Relaxed structures: CdSe

In CdSe, a fraction x of the Cd atoms was replaced by Hg. Every composition used one cell of 8 atoms with 4 of these sites, and the atoms and the lattice relaxed.

Cd3HgSe4 (P-43m), relaxed in OFR2 (VASP):
{"group": "P-43m", "cell": {"a": 6.104}, "sites": [["Cd", "3c", 0, 0.5, 0.5], ["Hg", "1a", 0, 0, 0], ["Se", "4e", 0.2518, 0.2518, 0.2518]]}

CdHgSe2 (P-4m2), relaxed in r2SCAN (VASP):
{"group": "P-4m2", "cell": {"a": 4.365, "c": 6.15}, "sites": [["Cd", "1c", 0.5, 0.5, 0.5], ["Hg", "1a", 0, 0, 0], ["Se", "2g", 0, 0.5, 0.7469]]}

CdHgSe2 (P-4m2), relaxed in OFR2 (VASP):
{"group": "P-4m2", "cell": {"a": 4.331, "c": 6.115}, "sites": [["Cd", "1c", 0.5, 0.5, 0.5], ["Hg", "1a", 0, 0, 0], ["Se", "2g", 0, 0.5, 0.7466]]}

CdHg3Se4 (P-43m), relaxed in OFR2 (VASP):
{"group": "P-43m", "cell": {"a": 6.138}, "sites": [["Cd", "1b", 0.5, 0.5, 0.5], ["Hg", "3d", 0, 0, 0.5], ["Se", "4e", 0.2515, 0.2515, 0.7485]]}

HgSe (F-43m), relaxed in OFR2 (VASP):
{"group": "F-43m", "cell": {"a": 6.154}, "sites": [["Hg", "4a", 0, 0, 0], ["Se", "4c", 0.25, 0.25, 0.25]]}
